Crystal record: Mg3HfZrTiN6 (C2)

This crystal was modelled from Mg3HfTi2N6 (C2/m) by replacing 50% of the Ti by Zr in an ordered pattern.

The geometry is from r2SCAN (our DFT code, 500 eV cutoff) under symmetry constraints. Single-point runs followed with the hybrid HSE06 (VASP). Values from PBEsol (our DFT code) follow a separate relaxation.

Computing times, on virtual CPUs of a shared AMD EPYC server
Method | k-points | One run
r2SCAN (our DFT code) | 6×6×5 | 90 s on 1 CPU
PBEsol (our DFT code) | 6×6×5 | 56 s on 1 CPU
r2SCAN+D3(BJ)-ATM (our DFT code) | 6×6×5 | 3.2 min on 1 CPU
DD-RSH-CAM (VASP) | 3×3×3 | not given
HSE06 (VASP) | 3×3×3 | not given
One run is the wall time to compute the 12-atom cell from scratch, at fixed geometry with those k-points, plus any analysis of its bands, orbitals and charges, which differs between methods. One run of DD-RSH-CAM (VASP) leaves out the run for its permittivity.

A static permittivity above about 25 can be sensitive to the pseudopotentials for Hf and Ti. Programs then differ by 10 to 40%, and two that agree can share an error.

Monoclinic, C2 (No. 5), with a = 5.435 Å, b = 9.421 Å, c = 5.390 Å, β = 109.6°
N 4c (0.259, 0.494, 0.265), 4c (0.254, 0.334, 0.734), 4c (0.261, 0.171, 0.264)
Mg 2a (0, 0.996, 0), 2a (0, 0.333, 0), 2a (0, 0.671, 0)
Zr 2b (0, 0.167, 1/2)
Ti 2b (0, 0.834, 1/2)
Hf 2b (0, 0.500, 1/2)

Band gap (eV): r2SCAN gives 1.13, HSE06 gives 1.79, PBEsol gives 0.73
Formation energy (eV/atom): r2SCAN gives −1.592, PBEsol gives −1.478
Volume per atom (Å³): r2SCAN gives 10.84, PBEsol gives 10.72
Mean static permittivity: r2SCAN gives 173.7, PBEsol gives 130.4

In r2SCAN the gap is indirect; the valence edge is mainly N p; the conduction edge is mainly Ti d and Zr d.

At 0 K, r2SCAN finds no imaginary vibration at the zone centre, though the machine-learned potential MACE-MPA-0 finds it unstable, with imaginary vibration at the zone centre (down to 68i cm⁻¹). Its r2SCAN energy of mixing from Mg3HfTi2N6 and Mg3HfZr2N6 in the C2/m structure is +11 meV/atom.